Relaxed structures: Nb3VN4

Films of Nb3VN4 with (11-20) faces were cut to different thicknesses. Each has the bulk's composition, and bare surfaces. The in-plane lattice was held at the bulk's, and all atoms relaxed.

Nb3VN4 (P-6m2), relaxed in PBE (Quantum ESPRESSO):
{"group": "P-6m2", "cell": {"a": 2.917, "c": 11.292}, "sites": [["N", "2h", "1/3", "2/3", 0.1281], ["N", "2h", "1/3", "2/3", 0.3848], ["Nb", "1e", "2/3", "1/3", 0], ["Nb", "2i", "2/3", "1/3", 0.2567], ["V", "1f", "2/3", "1/3", 0.5]]}

The (11-20) surface of Nb3VN4 (P-6m2), 4.4 Å film, relaxed in PBE (Quantum ESPRESSO):
24
Lattice="11.2919 0 0 0 5.052 0 0 0 15.9184" pbc="T T F"
N 1.428 0.707 6.612
N 9.864 0.707 6.612
N 4.26 0.782 6.641
N 7.032 0.782 6.641
Nb 0 4.287 6.56
Nb 2.894 4.302 6.561
Nb 8.398 4.302 6.561
V 5.646 4.457 6.83
Nb 0 1.644 7.959
V 5.646 1.634 7.959
Nb 2.869 1.672 7.959
Nb 8.423 1.672 7.959
N 1.436 3.334 7.959
N 4.265 3.341 7.959
N 7.027 3.341 7.959
N 9.856 3.334 7.959
V 5.646 4.457 9.088
N 1.428 0.707 9.306
N 9.864 0.707 9.306
N 4.26 0.782 9.277
N 7.032 0.782 9.277
Nb 0 4.287 9.358
Nb 2.894 4.302 9.358
Nb 8.398 4.302 9.358

The (11-20) surface of Nb3VN4 (P-6m2), 5.8 Å film, relaxed in PBE (Quantum ESPRESSO):
32
Lattice="11.2919 0 0 0 5.052 0 0 0 17.3776" pbc="T T F"
N 1.448 0.718 6.618
N 9.844 0.718 6.618
Nb 0 4.321 6.557
Nb 2.91 4.316 6.559
Nb 8.382 4.316 6.559
N 4.32 0.733 6.708
N 6.972 0.733 6.708
V 5.646 4.411 6.814
Nb 0 1.675 7.929
Nb 2.877 1.677 7.93
Nb 8.415 1.677 7.93
N 1.434 3.356 7.903
N 4.299 3.357 7.926
N 6.993 3.357 7.926
N 9.858 3.356 7.903
V 5.646 1.695 7.963
Nb 0 4.201 9.448
Nb 2.877 4.203 9.447
V 5.646 4.221 9.414
Nb 8.415 4.203 9.447
N 1.434 0.83 9.475
N 4.299 0.831 9.452
N 6.993 0.831 9.452
N 9.858 0.83 9.475
V 5.646 1.885 10.563
N 4.32 3.26 10.669
N 6.972 3.26 10.669
Nb 0 1.794 10.821
Nb 2.91 1.79 10.819
Nb 8.382 1.79 10.819
N 1.448 3.244 10.76
N 9.844 3.244 10.76

The (11-20) surface of Nb3VN4 (P-6m2), 7.3 Å film, relaxed in PBE (Quantum ESPRESSO):
40
Lattice="11.2919 0 0 0 5.052 0 0 0 18.8368" pbc="T T F"
Nb 0 4.314 6.54
N 1.452 0.71 6.611
N 9.84 0.71 6.611
Nb 2.916 4.312 6.556
Nb 8.375 4.312 6.556
N 4.328 0.726 6.722
N 6.964 0.726 6.722
V 5.646 4.391 6.818
Nb 0 1.68 7.916
Nb 2.884 1.684 7.93
Nb 8.408 1.684 7.93
N 1.435 3.356 7.908
N 9.857 3.356 7.908
V 5.646 1.676 8.016
N 4.306 3.354 7.967
N 6.986 3.354 7.967
N 1.43 0.871 9.418
N 4.312 0.869 9.418
N 6.98 0.869 9.418
N 9.862 0.871 9.418
Nb 0 4.216 9.418
Nb 2.876 4.212 9.418
V 5.646 4.232 9.418
Nb 8.416 4.212 9.418
V 5.646 1.676 10.821
Nb 0 1.68 10.921
Nb 2.884 1.684 10.907
Nb 8.408 1.684 10.907
N 1.435 3.356 10.929
N 4.306 3.354 10.87
N 6.986 3.354 10.87
N 9.857 3.356 10.929
V 5.646 4.391 12.018
N 4.328 0.726 12.115
N 6.964 0.726 12.115
N 1.452 0.71 12.226
N 9.84 0.71 12.226
Nb 0 4.314 12.297
Nb 2.916 4.312 12.281
Nb 8.375 4.312 12.281
